Relaxed structures: Ba2Pt3PdGe4

One point defect at a time was put into Ba2Pt3PdGe4: Ge vacancy (site 3 of 3); Ba vacancy; Pt vacancy (4-fold site). The perfect cell has 30 atoms. Its lattice was held, and the atoms relaxed.

Ba2Pt3PdGe4 (P-4m2), relaxed in r2SCAN:
{"group": "P-4m2", "cell": {"a": 4.53, "c": 10.183}, "sites": [["Ba", "2g", 0, 0.5, 0.7464], ["Ge", "1c", 0.5, 0.5, 0.5], ["Ge", "1d", 0, 0, 0.5], ["Ge", "2g", 0, 0.5, 0.1201], ["Pd", "1a", 0, 0, 0], ["Pt", "1b", 0.5, 0.5, 0], ["Pt", "2g", 0, 0.5, 0.38]]}

Ba2Pt3PdGe4 (P-4m2), relaxed in PBEsol:
{"group": "P-4m2", "cell": {"a": 4.485, "c": 10.096}, "sites": [["Ba", "2g", 0, 0.5, 0.7464], ["Ge", "1c", 0.5, 0.5, 0.5], ["Ge", "1d", 0, 0, 0.5], ["Ge", "2g", 0, 0.5, 0.1223], ["Pd", "1a", 0, 0, 0], ["Pt", "1b", 0.5, 0.5, 0], ["Pt", "2g", 0, 0.5, 0.3776]]}

A neutral Ge vacancy (site 3 of 3) in Ba2Pt3PdGe4 (P-4m2), 30-atom cell, relaxed in r2SCAN:
29
Lattice="4.5304 4.5304 0 -9.0608 4.5304 0 0 0 10.1827" pbc="T T T"
Pt -2.636 2.313 0.124
Pd -0.071 4.84 0.089
Pt -6.425 6.748 0.124
Pd -4.459 8.751 0.089
Ge 2.265 4.53 1.107
Ge -6.796 4.54 1.22
Ge -2.265 4.521 1.22
Ba 0 2.265 2.447
Ba -4.602 2.32 2.609
Ba -4.459 6.74 2.609
Pt 2.265 4.53 3.778
Pt -6.783 4.526 3.944
Pt -2.278 4.534 3.944
Ge -2.353 2.215 5.055
Ge 0.047 4.616 5.053
Ge -6.708 6.846 5.055
Ge -4.578 8.975 5.053
Ge -4.53 4.53 5.201
Ge -2.265 6.796 5.203
Pt 0 2.265 5.905
Pt -4.521 6.793 6.353
Pt -0.009 6.798 6.353
Ba -2.096 4.34 7.671
Ba 2.265 4.53 7.716
Ba -6.965 4.721 7.671
Ge -4.655 2.37 8.851
Ge -4.406 6.691 8.851
Pd -4.53 4.53 10.16
Pt -2.265 6.796 10.157

A neutral Ge vacancy (site 3 of 3) in Ba2Pt3PdGe4 (P-4m2), 30-atom cell, relaxed in PBEsol:
29
Lattice="4.4852 4.4852 0 -8.9703 4.4852 0 0 0 10.0961" pbc="T T T"
Pt -2.566 2.287 0.116
Pd -0.062 4.754 0.077
Pt -6.404 6.683 0.116
Pd -4.423 8.701 0.077
Ge 2.243 4.485 1.124
Ge -6.73 4.489 1.245
Ge -2.24 4.481 1.245
Ba 0 2.243 2.438
Ba -4.544 2.29 2.578
Ba -4.426 6.681 2.578
Pt 2.243 4.485 3.721
Pt -6.718 4.483 3.869
Pt -2.252 4.487 3.869
Ge -2.325 2.197 5.007
Ge 0.043 4.566 5.005
Ge -6.645 6.774 5.007
Ge -4.528 8.889 5.005
Ge -4.485 4.485 5.14
Ge -2.243 6.728 5.14
Pt 0 2.243 5.898
Pt -4.474 6.724 6.313
Pt -0.011 6.732 6.313
Ba -2.082 4.305 7.603
Ba 2.243 4.485 7.646
Ba -6.888 4.665 7.603
Ge -4.601 2.342 8.783
Ge -4.37 6.628 8.783
Pd -4.485 4.485 10.09
Pt -2.243 6.728 10.091

A neutral Ba vacancy in Ba2Pt3PdGe4 (P-4m2), 30-atom cell, relaxed in r2SCAN:
29
Lattice="4.5304 4.5304 0 -9.0608 4.5304 0 0 0 10.1827" pbc="T T T"
Pt -2.265 6.796 0.009
Pd -0.031 0.129 0.087
Pt -2.202 2.253 0.058
Pt 2.202 2.278 0.058
Pd 0.031 4.401 0.087
Ge -2.233 4.499 1.227
Ge -6.828 4.562 1.227
Ge 2.265 4.53 1.284
Ba -4.536 6.804 2.57
Ba 0.006 6.787 2.57
Pt -6.808 4.544 3.83
Pt -2.253 4.517 3.83
Pt 2.265 4.53 3.844
Ge 0.004 0.077 5.022
Ge -2.194 2.267 5.022
Ge 2.194 2.263 5.022
Ge -0.004 4.454 5.022
Ge -4.53 4.53 5.06
Ge -2.265 6.796 5.061
Pt 0 2.265 6.336
Pt -4.545 6.811 6.257
Pt 0.015 6.78 6.257
Ba -6.774 4.511 7.614
Ba 2.265 4.53 7.591
Ba -2.287 4.55 7.614
Ge 0 2.265 8.926
Ge 0.046 6.722 9.063
Ge -4.577 6.869 9.063
Pd -4.53 4.53 10.18

A neutral Ba vacancy in Ba2Pt3PdGe4 (P-4m2), 30-atom cell, relaxed in PBEsol:
29
Lattice="4.4852 4.4852 0 -8.9703 4.4852 0 0 0 10.0961" pbc="T T T"
Pt -2.243 6.728 0
Pd -0.031 0.103 0.066
Pt -2.189 2.226 0.05
Pt 2.189 2.259 0.05
Pd 0.031 4.382 0.066
Ge -6.759 4.514 1.23
Ge -2.212 4.456 1.23
Ge 2.243 4.485 1.287
Ba -4.486 6.729 2.544
Ba 0.001 6.726 2.544
Pt -6.732 4.491 3.784
Pt -2.238 4.479 3.784
Pt 2.243 4.485 3.802
Ge 0.005 0.055 4.989
Ge -2.192 2.246 4.99
Ge 2.192 2.239 4.99
Ge -0.005 4.43 4.989
Ge -4.485 4.485 5.034
Ge -2.243 6.728 5.034
Pt 0 2.243 6.29
Pt -4.497 6.742 6.267
Pt 0.012 6.714 6.267
Ba 2.243 4.485 7.525
Ba -6.714 4.474 7.551
Ba -2.257 4.496 7.551
Ge 0 2.243 8.836
Ge 0.041 6.665 8.927
Ge -4.526 6.79 8.927
Pd -4.485 4.485 10.082

A neutral Pt vacancy (4-fold site) in Ba2Pt3PdGe4 (P-4m2), 30-atom cell, relaxed in r2SCAN:
{"group": "C222", "cell": {"a": 6.407, "b": 19.221, "c": 10.183}, "sites": [["Ba", "4k", 0.25, 0.25, 0.7409], ["Ba", "8l", 0.2392, 0.419, 0.2448], ["Ge", "2c", 0, 0.5, 0.5], ["Ge", "2d", 0, 0, 0.5], ["Ge", "4h", 0, 0.1637, 0.5], ["Ge", "4h", 0, 0.336, 0.5], ["Ge", "4k", 0.25, 0.25, 0.1281], ["Ge", "8l", 0.2355, 0.0884, 0.8844], ["Pd", "2a", 0, 0, 0], ["Pd", "4g", 0, 0.3322, 0], ["Pt", "4g", 0, 0.1749, 0], ["Pt", "4k", 0.25, 0.25, 0.3851], ["Pt", "8l", 0.2471, 0.0826, 0.624]]}

A neutral Pt vacancy (4-fold site) in Ba2Pt3PdGe4 (P-4m2), 30-atom cell, relaxed in PBEsol:
{"group": "C222", "cell": {"a": 6.343, "b": 19.029, "c": 10.096}, "sites": [["Ba", "4k", 0.25, 0.25, 0.7408], ["Ba", "8l", 0.2413, 0.4187, 0.2451], ["Ge", "2c", 0, 0.5, 0.5], ["Ge", "2d", 0, 0, 0.5], ["Ge", "4h", 0, 0.1635, 0.5], ["Ge", "4h", 0, 0.3362, 0.5], ["Ge", "4k", 0.25, 0.25, 0.1308], ["Ge", "8l", 0.2401, 0.0877, 0.884], ["Pd", "2a", 0, 0, 0], ["Pd", "4g", 0, 0.3306, 0], ["Pt", "4g", 0, 0.174, 0], ["Pt", "4k", 0.25, 0.25, 0.3837], ["Pt", "8l", 0.2479, 0.0824, 0.627]]}
